Relaxed structures: NaCuO2

Films of NaCuO2 with (100) faces were cut to different thicknesses. Each has the bulk's composition, and bare surfaces. The in-plane lattice was held at the bulk's, and all atoms relaxed.

The (100) surface of NaCuO2 (C2/m), 5.7 Å film, relaxed in PBE (VASP):
8
Lattice="2.7803 0 0 0 6.1285 0 0 0 16.7661" pbc="T T F"
O 0 3.288 6.633
Cu 1.39 4.483 6.891
Na 1.39 1.469 7.105
O 0 5.686 7.205
O 1.39 1.524 9.561
Na 0 5.74 9.661
Cu 0 2.726 9.875
O 1.39 3.922 10.133

The (100) surface of NaCuO2 (C2/m), 8.6 Å film, relaxed in PBE (VASP):
12
Lattice="2.7803 0 0 0 6.1285 0 0 0 19.6334" pbc="T T F"
O 0 3.292 6.653
Cu 1.39 4.485 6.927
Na 1.39 1.456 7.06
O 0 5.682 7.25
O 1.39 1.59 9.439
Cu 0 2.763 9.817
Na 0 5.828 9.817
O 1.39 3.936 10.194
O 0 5.973 12.383
Na 1.39 4.071 12.574
Cu 1.39 1.042 12.706
O 0 2.234 12.98

The (100) surface of NaCuO2 (C2/m), 11.5 Å film, relaxed in PBE (VASP):
16
Lattice="2.7803 0 0 0 6.1285 0 0 0 22.5007" pbc="T T F"
O 0 3.307 6.637
Cu 1.39 4.497 6.918
Na 1.39 1.472 7.066
O 0 5.691 7.252
O 1.39 1.608 9.441
Cu 0 2.771 9.848
Na 0 5.824 9.796
O 1.39 3.932 10.258
O 0 6.04 12.243
Cu 1.39 1.073 12.652
Na 1.39 4.149 12.704
O 0 2.236 13.059
O 1.39 4.281 15.249
Na 0 2.372 15.434
Cu 0 5.475 15.582
O 1.39 0.537 15.863
